Relaxed structures: MoSe2

Biaxial strain was applied to MoSe2 in the (001) plane. Positive strain is tensile. The atoms and the rest of the lattice relaxed, so that the only stress is the imposed one.

MoSe2 (P21/m), -1.2% biaxial strain in the (001) plane, relaxed in r2SCAN+D3(BJ) (VASP):
{"group": "P2_1/m", "cell": {"a": 5.866, "b": 3.244, "c": 6.636, "beta": 91.76}, "sites": [["Mo", "2e", 0.1918, 0.75, 0.011], ["Se", "2e", 0.0959, 0.25, 0.2802], ["Se", "2e", 0.4176, 0.25, 0.7853]]}

MoSe2 (P21/m), -1.2% biaxial strain in the (001) plane, relaxed in rev-vdW-DF2 (VASP):
{"group": "P2_1/m", "cell": {"a": 5.887, "b": 3.239, "c": 6.656, "beta": 92.12}, "sites": [["Mo", "2e", 0.192, 0.75, 0.0111], ["Se", "2e", 0.0969, 0.25, 0.2825], ["Se", "2e", 0.4171, 0.25, 0.784]]}

MoSe2 (P21/m), -2.4% biaxial strain in the (001) plane, relaxed in r2SCAN+D3(BJ) (VASP):
{"group": "P2_1/m", "cell": {"a": 5.795, "b": 3.205, "c": 6.715, "beta": 92.0}, "sites": [["Mo", "2e", 0.1927, 0.75, 0.0109], ["Se", "2e", 0.0965, 0.25, 0.279], ["Se", "2e", 0.4164, 0.25, 0.7844]]}

MoSe2 (P21/m), -2.4% biaxial strain in the (001) plane, relaxed in rev-vdW-DF2 (VASP):
{"group": "P2_1/m", "cell": {"a": 5.816, "b": 3.2, "c": 6.747, "beta": 92.45}, "sites": [["Mo", "2e", 0.1931, 0.75, 0.0108], ["Se", "2e", 0.0979, 0.25, 0.2808], ["Se", "2e", 0.4154, 0.25, 0.7831]]}

MoSe2 (P21/m), -3.6% biaxial strain in the (001) plane, relaxed in r2SCAN+D3(BJ) (VASP):
{"group": "P2_1/m", "cell": {"a": 5.723, "b": 3.165, "c": 6.788, "beta": 92.27}, "sites": [["Mo", "2e", 0.194, 0.75, 0.0105], ["Se", "2e", 0.0975, 0.25, 0.2778], ["Se", "2e", 0.4149, 0.25, 0.7827]]}

MoSe2 (P21/m), -3.6% biaxial strain in the (001) plane, relaxed in rev-vdW-DF2 (VASP):
{"group": "P2_1/m", "cell": {"a": 5.744, "b": 3.161, "c": 6.834, "beta": 92.75}, "sites": [["Mo", "2e", 0.1948, 0.75, 0.0102], ["Se", "2e", 0.099, 0.25, 0.2789], ["Se", "2e", 0.4134, 0.25, 0.7813]]}

MoSe2 (P21/m), -3.6% biaxial strain in the (001) plane, other dimensions held, relaxed in r2SCAN+D3(BJ) (VASP):
{"group": "P2_1/m", "cell": {"a": 5.724, "b": 3.165, "c": 6.546, "beta": 91.57}, "sites": [["Mo", "2e", 0.1942, 0.75, 0.0101], ["Se", "2e", 0.0954, 0.25, 0.2862], ["Se", "2e", 0.4184, 0.25, 0.775]]}

MoSe2 (P21/m), -3.6% biaxial strain in the (001) plane, other dimensions held, relaxed in rev-vdW-DF2 (VASP):
{"group": "P2_1/m", "cell": {"a": 5.744, "b": 3.161, "c": 6.543, "beta": 91.86}, "sites": [["Mo", "2e", 0.1951, 0.75, 0.0096], ["Se", "2e", 0.0962, 0.25, 0.289], ["Se", "2e", 0.4179, 0.25, 0.7718]]}
